Relaxed structures: CaMgIn

Films of CaMgIn with (100) faces were cut to different thicknesses. Each has the bulk's composition, and bare surfaces. Indices refer to the conventional cell of the ordered crystal (P4/nmm). The in-plane lattice was held at the bulk's, and all atoms relaxed.

CaMgIn (P4/nmm), relaxed in r2SCAN (our DFT code):
{"group": "P4/nmm", "origin": 2, "cell": {"a": 4.498, "c": 8.27}, "sites": [["Ca", "2c", 0.25, 0.25, 0.6531], ["In", "2c", 0.25, 0.25, 0.2446], ["Mg", "2a", 0.25, 0.75, 0]]}

CaMgIn (P4/nmm), relaxed in PBEsol (our DFT code):
{"group": "P4/nmm", "origin": 2, "cell": {"a": 4.455, "c": 8.209}, "sites": [["Ca", "2c", 0.25, 0.25, 0.6517], ["In", "2c", 0.25, 0.25, 0.2462], ["Mg", "2a", 0.25, 0.75, 0]]}

CaMgIn (P4/nmm), relaxed in BEEF-vdW (VASP):
{"group": "P4/nmm", "origin": 2, "cell": {"a": 4.576, "c": 8.272}, "sites": [["Ca", "2c", 0.25, 0.25, 0.6574], ["In", "2c", 0.25, 0.25, 0.2468], ["Mg", "2a", 0.25, 0.75, 0]]}

CaMgIn (P4/nmm), relaxed in r2SCAN+SOC (our DFT code):
{"group": "P4/nmm", "origin": 2, "cell": {"a": 4.505, "c": 8.239}, "sites": [["Ca", "2c", 0.25, 0.25, 0.6538], ["In", "2c", 0.25, 0.25, 0.2442], ["Mg", "2a", 0.25, 0.75, 0]]}

The (100) surface of CaMgIn (P4/nmm), 4.4 Å film, relaxed in r2SCAN (our DFT code):
6
Lattice="4.4975 0 0 0 8.2698 0 0 0 15.2227" pbc="T T F"
Mg 2.249 0.089 6.55
In 0 2.037 6.6
Ca 0 5.333 6.561
In 2.249 6.233 8.622
Ca 2.249 2.936 8.662
Mg 0 8.181 8.673

The (100) surface of CaMgIn (P4/nmm), 4.4 Å film, relaxed in PBEsol (our DFT code):
6
Lattice="4.4552 0 0 0 8.2096 0 0 0 15.2227" pbc="T T F"
Mg 2.228 0.064 6.527
In 0 2.023 6.578
Ca 0 5.294 6.587
Ca 2.228 2.916 8.636
In 2.228 6.187 8.645
Mg 0 8.145 8.695

The (100) surface of CaMgIn (P4/nmm), 4.4 Å film, relaxed in BEEF-vdW (VASP):
6
Lattice="4.5754 0 0 0 8.2738 0 0 0 15.2227" pbc="T T F"
Mg 2.288 0.019 6.527
In 0 2.037 6.452
Ca 0 5.4 6.588
Ca 2.288 2.874 8.635
Mg 0 8.255 8.695
In 2.288 6.237 8.771

The (100) surface of CaMgIn (P4/nmm), 4.4 Å film, relaxed in r2SCAN+SOC (our DFT code):
6
Lattice="4.5051 0 0 0 8.2386 0 0 0 15.2227" pbc="T T F"
Mg 2.253 0.094 6.55
In 0 2.031 6.606
Ca 0 5.316 6.559
In 2.253 6.208 8.617
Ca 2.253 2.923 8.664
Mg 0 8.145 8.673

The (100) surface of CaMgIn (P4/nmm), 8.9 Å film, relaxed in r2SCAN (our DFT code):
12
Lattice="4.4975 0 0 0 8.2698 0 0 0 19.6681" pbc="T T F"
Mg 2.249 0.127 6.598
In 0 2.116 6.566
Ca 0 5.42 6.588
In 2.249 6.256 8.655
Mg 0 8.266 8.733
Ca 2.249 2.918 8.781
Mg 2.249 0.004 10.935
Ca 0 5.352 10.887
In 0 2.014 11.014
Ca 2.249 2.85 13.08
In 2.249 6.154 13.102
Mg 0 8.143 13.07

The (100) surface of CaMgIn (P4/nmm), 8.9 Å film, relaxed in PBEsol (our DFT code):
12
Lattice="4.4552 0 0 0 8.2096 0 0 0 19.6681" pbc="T T F"
Mg 2.228 0.115 6.575
In 0 2.112 6.572
Ca 0 5.378 6.609
Mg 0 0.002 8.73
In 2.228 6.205 8.668
Ca 2.228 2.902 8.781
Ca 0 5.307 10.887
Mg 2.228 8.208 10.938
In 0 2.005 11
Ca 2.228 2.831 13.059
In 2.228 6.097 13.096
Mg 0 8.095 13.093

The (100) surface of CaMgIn (P4/nmm), 8.9 Å film, relaxed in BEEF-vdW (VASP):
12
Lattice="4.5754 0 0 0 8.2738 0 0 0 19.6681" pbc="T T F"
In 0 2.144 6.408
Mg 2.288 0.105 6.522
Ca 0 5.506 6.502
In 2.288 6.237 8.648
Mg 0 0.024 8.702
Ca 2.288 2.881 8.756
Ca 0 5.393 10.913
In 0 2.037 11.02
Mg 2.288 8.25 10.966
Mg 0 8.168 13.146
Ca 2.288 2.768 13.166
In 2.288 6.13 13.26

The (100) surface of CaMgIn (P4/nmm), 8.9 Å film, relaxed in r2SCAN+SOC (our DFT code):
12
Lattice="4.5051 0 0 0 8.2386 0 0 0 19.6681" pbc="T T F"
Mg 2.253 0.129 6.605
In 0 2.105 6.573
Ca 0 5.404 6.595
In 2.253 6.234 8.659
Mg 0 8.231 8.738
Ca 2.253 2.904 8.784
Mg 2.253 0.007 10.93
Ca 0 5.335 10.884
In 0 2.005 11.009
Ca 2.253 2.835 13.073
In 2.253 6.134 13.096
Mg 0 8.11 13.063

The (100) surface of CaMgIn (P4/nmm), 13.3 Å film, relaxed in r2SCAN (our DFT code):
18
Lattice="4.4975 0 0 0 8.2698 0 0 0 24.1135" pbc="T T F"
Mg 2.249 0.084 6.554
In 0 2.074 6.552
Ca 0 5.4 6.58
Ca 2.249 2.927 8.734
In 2.249 6.25 8.656
Mg 0 8.249 8.721
In 0 2.039 10.932
Ca 0 5.407 10.922
Mg 2.249 8.267 10.946
Mg 0 0.003 13.167
Ca 2.249 2.863 13.192
In 2.249 6.231 13.182
Mg 2.249 0.02 15.392
Ca 0 5.343 15.38
In 0 2.02 15.458
Ca 2.249 2.869 17.534
In 2.249 6.196 17.562
Mg 0 8.186 17.559

The (100) surface of CaMgIn (P4/nmm), 13.3 Å film, relaxed in PBEsol (our DFT code):
18
Lattice="4.4552 0 0 0 8.2096 0 0 0 24.1135" pbc="T T F"
Mg 2.228 0.078 6.554
In 0 2.073 6.579
Ca 0 5.36 6.616
Ca 2.228 2.914 8.75
In 2.228 6.204 8.682
Mg 0 8.2 8.74
In 0 2.039 10.943
Ca 0 5.358 10.927
Mg 2.228 0 10.954
Mg 0 0 13.159
Ca 2.228 2.852 13.186
In 2.228 6.171 13.171
Mg 2.228 0.009 15.374
In 0 2.006 15.431
Ca 0 5.296 15.364
Ca 2.228 2.85 17.497
In 2.228 6.137 17.535
Mg 0 8.132 17.56

The (100) surface of CaMgIn (P4/nmm), 13.3 Å film, relaxed in BEEF-vdW (VASP):
18
Lattice="4.5754 0 0 0 8.2738 0 0 0 24.1135" pbc="T T F"
Mg 2.288 0.054 6.443
In 0 2.084 6.363
Ca 0 5.461 6.466
In 2.288 6.232 8.615
Mg 0 0.001 8.666
Ca 2.288 2.877 8.661
Mg 2.288 0.006 10.93
In 0 2.06 10.92
Ca 0 5.437 10.904
Ca 2.288 2.837 13.209
In 2.288 6.214 13.194
Mg 0 8.268 13.184
Mg 2.288 8.273 15.448
In 0 2.042 15.499
Ca 0 5.397 15.452
Ca 2.288 2.813 17.647
Mg 0 8.22 17.67
In 2.288 6.19 17.75

The (100) surface of CaMgIn (P4/nmm), 13.3 Å film, relaxed in r2SCAN+SOC (our DFT code):
18
Lattice="4.5051 0 0 0 8.2386 0 0 0 24.1135" pbc="T T F"
Mg 2.253 0.087 6.555
In 0 2.064 6.554
Ca 0 5.383 6.587
Ca 2.253 2.911 8.74
In 2.253 6.23 8.66
Mg 0 8.217 8.726
Mg 2.253 0.001 10.947
In 0 2.027 10.933
Ca 0 5.389 10.926
Mg 0 -0.001 13.166
Ca 2.253 2.849 13.187
In 2.253 6.211 13.18
Mg 2.253 0.021 15.388
Ca 0 5.328 15.374
In 0 2.009 15.453
Ca 2.253 2.856 17.527
In 2.253 6.175 17.56
Mg 0 8.151 17.558

The (100) surface of CaMgIn (P4/nmm), 17.8 Å film, relaxed in r2SCAN (our DFT code):
24
Lattice="4.4975 0 0 0 8.2698 0 0 0 28.5589" pbc="T T F"
Mg 2.249 0.111 6.493
In 0 2.098 6.477
Ca 0 5.402 6.538
In 2.249 6.27 8.597
Ca 2.249 2.939 8.692
Mg 0 8.266 8.657
In 0 2.036 10.876
Ca 0 5.435 10.88
Mg 2.249 8.256 10.904
Mg 0 0.007 13.149
Ca 2.249 2.876 13.14
In 2.249 6.239 13.17
In 0 2.031 15.389
Ca 0 5.394 15.418
Mg 2.249 8.263 15.41
Mg 0 0.014 17.655
Ca 2.249 2.835 17.679
In 2.249 6.234 17.683
Mg 2.249 0.004 19.902
Ca 0 5.331 19.867
In 0 2 19.961
Ca 2.249 2.868 22.021
In 2.249 6.172 22.081
Mg 0 8.159 22.066

The (100) surface of CaMgIn (P4/nmm), 17.8 Å film, relaxed in PBEsol (our DFT code):
24
Lattice="4.4552 0 0 0 8.2096 0 0 0 28.5589" pbc="T T F"
Mg 2.228 0.1 6.51
In 0 2.096 6.525
Ca 0 5.366 6.591
In 2.228 6.223 8.646
Mg 0 0.008 8.696
Ca 2.228 2.927 8.726
In 0 2.039 10.906
Ca 0 5.386 10.9
Mg 2.228 8.201 10.933
Ca 2.228 2.867 13.15
Mg 0 0.01 13.159
In 2.228 6.179 13.174
In 0 2.03 15.385
Ca 0 5.343 15.409
Mg 2.228 8.199 15.4
Mg 0 0.008 17.626
Ca 2.228 2.823 17.658
In 2.228 6.171 17.653
Ca 0 5.282 19.832
In 0 1.986 19.913
Mg 2.228 8.201 19.863
Ca 2.228 2.844 21.968
In 2.228 6.114 22.034
Mg 0 8.109 22.048

The (100) surface of CaMgIn (P4/nmm), 17.8 Å film, relaxed in BEEF-vdW (VASP):
24
Lattice="4.5754 0 0 0 8.2738 0 0 0 28.5589" pbc="T T F"
In 0 2.103 6.238
Mg 2.288 0.069 6.332
Ca 0 5.466 6.376
In 2.288 6.25 8.521
Mg 0 0.021 8.559
Ca 2.288 2.889 8.572
In 0 2.062 10.83
Ca 0 5.461 10.818
Mg 2.288 8.27 10.852
Mg 0 0.008 13.131
Ca 2.288 2.84 13.125
In 2.288 6.222 13.143
In 0 2.052 15.416
Ca 0 5.434 15.434
Mg 2.288 8.266 15.428
Mg 0 0.004 17.706
Ca 2.288 2.813 17.741
In 2.288 6.212 17.729
In 0 2.023 20.038
Ca 0 5.385 19.987
Mg 2.288 8.252 20
Ca 2.288 2.808 22.183
Mg 0 8.204 22.227
In 2.288 6.171 22.321

The (100) surface of CaMgIn (P4/nmm), 17.8 Å film, relaxed in r2SCAN+SOC (our DFT code):
24
Lattice="4.5051 0 0 0 8.2386 0 0 0 28.5589" pbc="T T F"
Mg 2.253 0.114 6.492
In 0 2.089 6.477
Ca 0 5.387 6.541
In 2.253 6.249 8.599
Ca 2.253 2.923 8.694
Mg 0 8.235 8.659
In 0 2.026 10.879
Ca 0 5.416 10.882
Mg 2.253 8.228 10.903
Mg 0 0.004 13.149
Ca 2.253 2.86 13.141
In 2.253 6.219 13.168
In 0 2.02 15.391
Ca 0 5.379 15.417
Mg 2.253 8.234 15.41
Mg 0 0.011 17.656
Ca 2.253 2.823 17.677
In 2.253 6.212 17.68
Mg 2.253 0.003 19.9
Ca 0 5.316 19.865
In 0 1.99 19.96
Ca 2.253 2.852 22.018
In 2.253 6.15 22.082
Mg 0 8.124 22.067
